Relaxed structures: In2Ga2ZnCuO8

A uniaxial stress strained In2Ga2ZnCuO8 along [010]. Positive strain is tensile. Indices refer to the conventional cell of the ordered crystal (Pm). On the hexagonal axes of the simpler crystal in which Cu and Zn aren't told apart, [010] is of the type <11-20>. The atoms and the rest of the lattice relaxed, so that the only stress is the imposed one.

In2Ga2ZnCuO8 (Pm), -2% uniaxial strain along [010], spin-polarized, relaxed in r2SCAN (VASP):
{"group": "Pm", "cell": {"a": 5.882, "b": 3.296, "c": 8.626, "beta": 103.46}, "sites": [["Cu", "1a", 0.0098, 0, 0.0124], ["Ga", "1a", 0.435, 0, 0.2936], ["Ga", "1b", 0.9255, 0.5, 0.2883], ["In", "1a", 0.2156, 0, 0.6502], ["In", "1b", 0.7174, 0.5, 0.6514], ["O", "1a", 0.096, 0, 0.272], ["O", "1a", 0.3586, 0, 0.0616], ["O", "1a", 0.5039, 0, 0.5235], ["O", "1a", 0.9296, 0, 0.7782], ["O", "1b", 0.0064, 0.5, 0.5192], ["O", "1b", 0.4228, 0.5, 0.7669], ["O", "1b", 0.6009, 0.5, 0.296], ["O", "1b", 0.8378, 0.5, 0.0588], ["Zn", "1b", 0.4979, 0.5, 0.9996]]}

In2Ga2ZnCuO8 (Pm), -2% uniaxial strain along [010], spin-polarized, relaxed in PBEsol (VASP):
{"group": "Pm", "cell": {"a": 5.848, "b": 3.282, "c": 8.69, "beta": 103.09}, "sites": [["Cu", "1a", 0.0066, 0, 0.0119], ["Ga", "1a", 0.4349, 0, 0.2936], ["Ga", "1b", 0.9279, 0.5, 0.2909], ["In", "1a", 0.214, 0, 0.6502], ["In", "1b", 0.7159, 0.5, 0.65], ["O", "1a", 0.096, 0, 0.2759], ["O", "1a", 0.3594, 0, 0.0626], ["O", "1a", 0.5017, 0, 0.522], ["O", "1a", 0.926, 0, 0.7758], ["O", "1b", 0.0061, 0.5, 0.5196], ["O", "1b", 0.4226, 0.5, 0.768], ["O", "1b", 0.6021, 0.5, 0.2943], ["O", "1b", 0.8447, 0.5, 0.0584], ["Zn", "1b", 0.4994, 0.5, 0.9984]]}

In2Ga2ZnCuO8 (Pm), -1% uniaxial strain along [010], spin-polarized, relaxed in r2SCAN (VASP):
{"group": "Pm", "cell": {"a": 5.852, "b": 3.33, "c": 8.598, "beta": 103.24}, "sites": [["Cu", "1a", 0.0081, 0, 0.0126], ["Ga", "1a", 0.4355, 0, 0.2935], ["Ga", "1b", 0.9258, 0.5, 0.2885], ["In", "1a", 0.2156, 0, 0.6506], ["In", "1b", 0.7172, 0.5, 0.6512], ["O", "1a", 0.0942, 0, 0.2719], ["O", "1a", 0.3615, 0, 0.0616], ["O", "1a", 0.5049, 0, 0.5237], ["O", "1a", 0.9278, 0, 0.778], ["O", "1b", 0.0076, 0.5, 0.5196], ["O", "1b", 0.4213, 0.5, 0.7666], ["O", "1b", 0.5996, 0.5, 0.296], ["O", "1b", 0.8404, 0.5, 0.0582], ["Zn", "1b", 0.4976, 0.5, 0.9997]]}

In2Ga2ZnCuO8 (Pm), -1% uniaxial strain along [010], spin-polarized, relaxed in PBEsol (VASP):
{"group": "Pm", "cell": {"a": 5.826, "b": 3.315, "c": 8.653, "beta": 102.95}, "sites": [["Cu", "1a", 0.0059, 0, 0.0125], ["Ga", "1a", 0.435, 0, 0.2934], ["Ga", "1b", 0.9276, 0.5, 0.2907], ["In", "1a", 0.2142, 0, 0.6507], ["In", "1b", 0.716, 0.5, 0.65], ["O", "1a", 0.0939, 0, 0.2749], ["O", "1a", 0.3617, 0, 0.0623], ["O", "1a", 0.5028, 0, 0.5224], ["O", "1a", 0.9248, 0, 0.776], ["O", "1b", 0.0074, 0.5, 0.5199], ["O", "1b", 0.4214, 0.5, 0.7677], ["O", "1b", 0.6003, 0.5, 0.2942], ["O", "1b", 0.8467, 0.5, 0.0578], ["Zn", "1b", 0.4995, 0.5, 0.999]]}

In2Ga2ZnCuO8 (Pm), +1% uniaxial strain along [010], spin-polarized, relaxed in r2SCAN (VASP):
{"group": "Pm", "cell": {"a": 5.781, "b": 3.397, "c": 8.544, "beta": 102.54}, "sites": [["Cu", "1a", 0.0018, 0, 0.0123], ["Ga", "1a", 0.4348, 0, 0.2924], ["Ga", "1b", 0.9269, 0.5, 0.2897], ["In", "1a", 0.2152, 0, 0.6526], ["In", "1b", 0.7152, 0.5, 0.6495], ["O", "1a", 0.0893, 0, 0.272], ["O", "1a", 0.3698, 0, 0.0615], ["O", "1a", 0.5052, 0, 0.5232], ["O", "1a", 0.9214, 0, 0.7769], ["O", "1b", 0.0101, 0.5, 0.5208], ["O", "1b", 0.4183, 0.5, 0.7669], ["O", "1b", 0.5967, 0.5, 0.2954], ["O", "1b", 0.851, 0.5, 0.0571], ["Zn", "1b", 0.5015, 0.5, 0.0014]]}

In2Ga2ZnCuO8 (Pm), +1% uniaxial strain along [010], spin-polarized, relaxed in PBEsol (VASP):
{"group": "Pm", "cell": {"a": 5.777, "b": 3.382, "c": 8.578, "beta": 102.59}, "sites": [["Cu", "1a", 0.0028, 0, 0.0133], ["Ga", "1a", 0.4347, 0, 0.2929], ["Ga", "1b", 0.9272, 0.5, 0.2906], ["In", "1a", 0.2149, 0, 0.6521], ["In", "1b", 0.7159, 0.5, 0.6498], ["O", "1a", 0.0894, 0, 0.2732], ["O", "1a", 0.3672, 0, 0.0617], ["O", "1a", 0.5048, 0, 0.5228], ["O", "1a", 0.9217, 0, 0.7761], ["O", "1b", 0.0101, 0.5, 0.5206], ["O", "1b", 0.4191, 0.5, 0.7674], ["O", "1b", 0.597, 0.5, 0.2941], ["O", "1b", 0.852, 0.5, 0.0564], ["Zn", "1b", 0.5004, 0.5, 0.0006]]}

In2Ga2ZnCuO8 (Pm), +2% uniaxial strain along [010], spin-polarized, relaxed in r2SCAN (VASP):
{"group": "Pm", "cell": {"a": 5.746, "b": 3.431, "c": 8.517, "beta": 102.26}, "sites": [["Cu", "1a", 0.998, 0, 0.0124], ["Ga", "1a", 0.4346, 0, 0.2921], ["Ga", "1b", 0.9275, 0.5, 0.2901], ["In", "1a", 0.2155, 0, 0.6534], ["In", "1b", 0.715, 0.5, 0.6489], ["O", "1a", 0.0868, 0, 0.272], ["O", "1a", 0.3733, 0, 0.0616], ["O", "1a", 0.506, 0, 0.523], ["O", "1a", 0.9192, 0, 0.7764], ["O", "1b", 0.0118, 0.5, 0.5212], ["O", "1b", 0.4174, 0.5, 0.767], ["O", "1b", 0.5952, 0.5, 0.2951], ["O", "1b", 0.8554, 0.5, 0.0564], ["Zn", "1b", 0.5015, 0.5, 0.002]]}

In2Ga2ZnCuO8 (Pm), +2% uniaxial strain along [010], spin-polarized, relaxed in PBEsol (VASP):
{"group": "Pm", "cell": {"a": 5.749, "b": 3.416, "c": 8.542, "beta": 102.35}, "sites": [["Cu", "1a", 0.0002, 0, 0.0136], ["Ga", "1a", 0.4345, 0, 0.2924], ["Ga", "1b", 0.9273, 0.5, 0.2907], ["In", "1a", 0.2152, 0, 0.653], ["In", "1b", 0.7157, 0.5, 0.6495], ["O", "1a", 0.087, 0, 0.2725], ["O", "1a", 0.3704, 0, 0.0615], ["O", "1a", 0.5056, 0, 0.5228], ["O", "1a", 0.9196, 0, 0.7761], ["O", "1b", 0.0116, 0.5, 0.521], ["O", "1b", 0.4179, 0.5, 0.7674], ["O", "1b", 0.5954, 0.5, 0.2939], ["O", "1b", 0.8557, 0.5, 0.0557], ["Zn", "1b", 0.5011, 0.5, 0.0015]]}

In2Ga2ZnCuO8 (Pm), +2% uniaxial strain along [010], other dimensions held, spin-polarized, relaxed in r2SCAN (VASP):
{"group": "Pm", "cell": {"a": 5.818, "b": 3.431, "c": 8.569, "beta": 102.92}, "sites": [["Cu", "1a", 0.0007, 0, 0.0133], ["Ga", "1a", 0.4349, 0, 0.2923], ["Ga", "1b", 0.9265, 0.5, 0.2898], ["In", "1a", 0.2159, 0, 0.6527], ["In", "1b", 0.7156, 0.5, 0.6494], ["O", "1a", 0.0885, 0, 0.2713], ["O", "1a", 0.37, 0, 0.0615], ["O", "1a", 0.5053, 0, 0.5232], ["O", "1a", 0.9225, 0, 0.7765], ["O", "1b", 0.0102, 0.5, 0.521], ["O", "1b", 0.4193, 0.5, 0.7663], ["O", "1b", 0.5961, 0.5, 0.295], ["O", "1b", 0.8507, 0.5, 0.0574], ["Zn", "1b", 0.5009, 0.5, 0.0018]]}

In2Ga2ZnCuO8 (Pm), +2% uniaxial strain along [010], other dimensions held, spin-polarized, relaxed in PBEsol (VASP):
{"group": "Pm", "cell": {"a": 5.802, "b": 3.416, "c": 8.616, "beta": 102.78}, "sites": [["Cu", "1a", 0.0011, 0, 0.0139], ["Ga", "1a", 0.4348, 0, 0.2927], ["Ga", "1b", 0.9268, 0.5, 0.2906], ["In", "1a", 0.2156, 0, 0.6522], ["In", "1b", 0.7163, 0.5, 0.6496], ["O", "1a", 0.0881, 0, 0.2724], ["O", "1a", 0.3681, 0, 0.0621], ["O", "1a", 0.5051, 0, 0.5227], ["O", "1a", 0.9222, 0, 0.7757], ["O", "1b", 0.0107, 0.5, 0.5207], ["O", "1b", 0.4198, 0.5, 0.7671], ["O", "1b", 0.5962, 0.5, 0.2939], ["O", "1b", 0.8525, 0.5, 0.0568], ["Zn", "1b", 0.4997, 0.5, 0.001]]}
